Relaxed structures: Zr2TaSe5Te

In Zr2TaSe5Te, a fraction x of the Se atoms was replaced by S. Every composition used one cell of 9 atoms with 5 of these sites, and the atoms and the lattice relaxed.

Zr2TaSe5Te (Cm), relaxed in rVV10 (our DFT code):
{"group": "Cm", "cell": {"a": 19.496, "b": 3.736, "c": 6.389, "beta": 90.05}, "sites": [["Se", "2a", 0.0509, 0.5, 0.2453], ["Se", "2a", 0.1058, 0, 0.7389], ["Se", "2a", 0.2786, 0.5, 0.7462], ["Se", "2a", 0.3943, 0.5, 0.2542], ["Se", "2a", 0.4487, 0, 0.7429], ["Ta", "2a", 0.499, 0.5, 0.9968], ["Te", "2a", 0.2223, 0, 0.2915], ["Zr", "2a", 0.1636, 0.5, 0.9884], ["Zr", "2a", 0.3368, 0, 0.9957]]}

Zr2TaSe5Te (Cm), relaxed in vdW-DF3-opt1 (Quantum ESPRESSO):
{"group": "Cm", "cell": {"a": 19.096, "b": 3.651, "c": 6.304, "beta": 90.0}, "sites": [["Se", "2a", 0.0509, 0.5, 0.2461], ["Se", "2a", 0.1059, 0, 0.738], ["Se", "2a", 0.2783, 0.5, 0.7445], ["Se", "2a", 0.3942, 0.5, 0.2547], ["Se", "2a", 0.4489, 0, 0.7422], ["Ta", "2a", 0.499, 0.5, 0.9967], ["Te", "2a", 0.2225, 0, 0.294], ["Zr", "2a", 0.1634, 0.5, 0.9887], ["Zr", "2a", 0.3368, 0, 0.9951]]}

Zr2TaSe5Te (Cm), relaxed in r2SCAN+rVV10 (our DFT code):
{"group": "Cm", "cell": {"a": 19.304, "b": 3.702, "c": 6.387, "beta": 90.04}, "sites": [["Se", "2a", 0.0506, 0.5, 0.24], ["Se", "2a", 0.1057, 0, 0.744], ["Se", "2a", 0.2784, 0.5, 0.7501], ["Se", "2a", 0.3946, 0.5, 0.2483], ["Se", "2a", 0.4488, 0, 0.7481], ["Ta", "2a", 0.4993, 0.5, 0.9959], ["Te", "2a", 0.2223, 0, 0.2879], ["Zr", "2a", 0.1638, 0.5, 0.9899], ["Zr", "2a", 0.3366, 0, 0.9956]]}

Zr2TaSe5Te (Cm), relaxed in HSE06+D3(BJ) (our DFT code):
{"group": "Cm", "cell": {"a": 18.894, "b": 3.623, "c": 6.093, "beta": 90.06}, "sites": [["Se", "2a", 0.0512, 0.5, 0.255], ["Se", "2a", 0.1054, 0, 0.7281], ["Se", "2a", 0.279, 0.5, 0.7361], ["Se", "2a", 0.3942, 0.5, 0.265], ["Se", "2a", 0.4486, 0, 0.7347], ["Ta", "2a", 0.4992, 0.5, 0.9972], ["Te", "2a", 0.2221, 0, 0.299], ["Zr", "2a", 0.1637, 0.5, 0.9877], ["Zr", "2a", 0.3367, 0, 0.9971]]}

Zr2TaSe4STe (Cm), relaxed in rVV10 (our DFT code):
{"group": "Cm", "cell": {"a": 19.372, "b": 3.708, "c": 6.39, "beta": 90.39}, "sites": [["S", "2a", 0.0506, 0.5, 0.2187], ["Se", "2a", 0.1056, 0, 0.7351], ["Se", "2a", 0.2781, 0.5, 0.7512], ["Se", "2a", 0.3965, 0.5, 0.2605], ["Se", "2a", 0.448, 0, 0.7445], ["Ta", "2a", 0.0006, 0, 0.0009], ["Te", "2a", 0.2217, 0, 0.2963], ["Zr", "2a", 0.1619, 0.5, 0.9915], ["Zr", "2a", 0.3371, 0, 0.0012]]}

Zr2TaSe4STe (Cm), relaxed in HSE06+D3(BJ) (our DFT code):
{"group": "Cm", "cell": {"a": 18.788, "b": 3.602, "c": 6.091, "beta": 90.37}, "sites": [["S", "2a", 0.4491, 0, 0.7696], ["Se", "2a", 0.0518, 0.5, 0.2632], ["Se", "2a", 0.1038, 0, 0.7292], ["Se", "2a", 0.2214, 0, 0.2595], ["Se", "2a", 0.395, 0.5, 0.2752], ["Ta", "2a", 0.4994, 0.5, 0.9986], ["Te", "2a", 0.2785, 0.5, 0.6972], ["Zr", "2a", 0.1631, 0.5, 0.998], ["Zr", "2a", 0.3379, 0, 0.0096]]}

Zr2TaSe2S3Te (Cm), relaxed in rVV10 (our DFT code):
{"group": "Cm", "cell": {"a": 19.126, "b": 3.674, "c": 6.275, "beta": 90.95}, "sites": [["S", "2a", 0.1055, 0, 0.7605], ["S", "2a", 0.2763, 0.5, 0.7656], ["S", "2a", 0.3956, 0.5, 0.2253], ["Se", "2a", 0.0511, 0.5, 0.2519], ["Se", "2a", 0.4473, 0, 0.7252], ["Ta", "2a", 0.4988, 0.5, 0.9912], ["Te", "2a", 0.2248, 0, 0.3033], ["Zr", "2a", 0.164, 0.5, 0.9856], ["Zr", "2a", 0.3365, 0, 0.9914]]}

Zr2TaSe2S3Te (Cm), relaxed in vdW-DF3-opt1 (Quantum ESPRESSO):
{"group": "Cm", "cell": {"a": 18.765, "b": 3.594, "c": 6.203, "beta": 90.68}, "sites": [["S", "2a", 0.1057, 0, 0.7565], ["S", "2a", 0.2764, 0.5, 0.7609], ["S", "2a", 0.3953, 0.5, 0.2299], ["Se", "2a", 0.0509, 0.5, 0.2524], ["Se", "2a", 0.4479, 0, 0.7264], ["Ta", "2a", 0.4988, 0.5, 0.992], ["Te", "2a", 0.2247, 0, 0.3046], ["Zr", "2a", 0.1636, 0.5, 0.9863], ["Zr", "2a", 0.3367, 0, 0.9909]]}

Zr2TaSe2S3Te (Cm), relaxed in r2SCAN+rVV10 (our DFT code):
{"group": "Cm", "cell": {"a": 18.953, "b": 3.644, "c": 6.285, "beta": 90.9}, "sites": [["S", "2a", 0.1042, 0, 0.779], ["S", "2a", 0.2238, 0, 0.2319], ["S", "2a", 0.3947, 0.5, 0.2355], ["Se", "2a", 0.0523, 0.5, 0.2683], ["Se", "2a", 0.4493, 0, 0.7536], ["Ta", "2a", 0.0008, 0, 0.009], ["Te", "2a", 0.2753, 0.5, 0.7018], ["Zr", "2a", 0.1637, 0.5, 0.0089], ["Zr", "2a", 0.3359, 0, 0.0121]]}

Zr2TaSe2S3Te (Cm), relaxed in HSE06+D3(BJ) (our DFT code):
{"group": "Cm", "cell": {"a": 18.59, "b": 3.573, "c": 5.988, "beta": 90.82}, "sites": [["S", "2a", 0.1045, 0, 0.7616], ["S", "2a", 0.2227, 0, 0.245], ["S", "2a", 0.395, 0.5, 0.2523], ["Se", "2a", 0.0528, 0.5, 0.2809], ["Se", "2a", 0.4485, 0, 0.7396], ["Ta", "2a", 0.0009, 0, 0.008], ["Te", "2a", 0.2761, 0.5, 0.691], ["Zr", "2a", 0.1637, 0.5, 0.0058], ["Zr", "2a", 0.3359, 0, 0.0157]]}

Zr2TaSeS4Te (Cm), relaxed in rVV10 (our DFT code):
{"group": "Cm", "cell": {"a": 19.01, "b": 3.647, "c": 6.263, "beta": 90.56}, "sites": [["S", "2a", 0.0496, 0.5, 0.2256], ["S", "2a", 0.1066, 0, 0.7577], ["S", "2a", 0.2768, 0.5, 0.7695], ["S", "2a", 0.3965, 0.5, 0.2317], ["Se", "2a", 0.4479, 0, 0.7256], ["Ta", "2a", 0.0001, 0, 0.9948], ["Te", "2a", 0.2233, 0, 0.3093], ["Zr", "2a", 0.1625, 0.5, 0.9901], ["Zr", "2a", 0.3368, 0, 0.9957]]}

Zr2TaSeS4Te (Cm), relaxed in HSE06+D3(BJ) (our DFT code):
{"group": "Cm", "cell": {"a": 18.489, "b": 3.554, "c": 5.978, "beta": 90.61}, "sites": [["S", "2a", 0.0502, 0.5, 0.236], ["S", "2a", 0.1056, 0, 0.7456], ["S", "2a", 0.2776, 0.5, 0.7585], ["S", "2a", 0.3965, 0.5, 0.2439], ["Se", "2a", 0.4477, 0, 0.7201], ["Ta", "2a", 0.0003, 0, 0.9955], ["Te", "2a", 0.2228, 0, 0.3139], ["Zr", "2a", 0.1628, 0.5, 0.9885], ["Zr", "2a", 0.3365, 0, 0.998]]}

Zr2TaS5Te (Cm), relaxed in rVV10 (our DFT code):
{"group": "Cm", "cell": {"a": 18.955, "b": 3.615, "c": 6.225, "beta": 90.17}, "sites": [["S", "2a", 0.0499, 0.5, 0.2275], ["S", "2a", 0.1051, 0, 0.75], ["S", "2a", 0.2778, 0.5, 0.7623], ["S", "2a", 0.3955, 0.5, 0.2358], ["S", "2a", 0.4494, 0, 0.7522], ["Ta", "2a", 0.4988, 0.5, 0.9938], ["Te", "2a", 0.2231, 0, 0.3048], ["Zr", "2a", 0.1619, 0.5, 0.9837], ["Zr", "2a", 0.3384, 0, 0.9898]]}

Zr2TaS5Te (Cm), relaxed in vdW-DF3-opt1 (Quantum ESPRESSO):
{"group": "Cm", "cell": {"a": 18.611, "b": 3.538, "c": 6.162, "beta": 90.06}, "sites": [["S", "2a", 0.0499, 0.5, 0.2311], ["S", "2a", 0.1051, 0, 0.7468], ["S", "2a", 0.2777, 0.5, 0.7579], ["S", "2a", 0.3954, 0.5, 0.2393], ["S", "2a", 0.4496, 0, 0.7499], ["Ta", "2a", 0.4989, 0.5, 0.9941], ["Te", "2a", 0.2231, 0, 0.3064], ["Zr", "2a", 0.1618, 0.5, 0.9843], ["Zr", "2a", 0.3384, 0, 0.9902]]}

Zr2TaS5Te (Cm), relaxed in r2SCAN+rVV10 (our DFT code):
{"group": "Cm", "cell": {"a": 18.778, "b": 3.591, "c": 6.242, "beta": 90.2}, "sites": [["S", "2a", 0.0496, 0.5, 0.2231], ["S", "2a", 0.1049, 0, 0.7548], ["S", "2a", 0.2777, 0.5, 0.7649], ["S", "2a", 0.3958, 0.5, 0.231], ["S", "2a", 0.4495, 0, 0.7573], ["Ta", "2a", 0.4992, 0.5, 0.9932], ["Te", "2a", 0.223, 0, 0.2995], ["Zr", "2a", 0.1624, 0.5, 0.9858], ["Zr", "2a", 0.338, 0, 0.9905]]}

Zr2TaS5Te (Cm), relaxed in HSE06+D3(BJ) (our DFT code):
{"group": "Cm", "cell": {"a": 18.446, "b": 3.53, "c": 5.936, "beta": 90.28}, "sites": [["S", "2a", 0.0504, 0.5, 0.2373], ["S", "2a", 0.1041, 0, 0.7385], ["S", "2a", 0.2785, 0.5, 0.7517], ["S", "2a", 0.3957, 0.5, 0.248], ["S", "2a", 0.4492, 0, 0.7451], ["Ta", "2a", 0.4992, 0.5, 0.9946], ["Te", "2a", 0.2226, 0, 0.3094], ["Zr", "2a", 0.1624, 0.5, 0.9823], ["Zr", "2a", 0.338, 0, 0.9929]]}
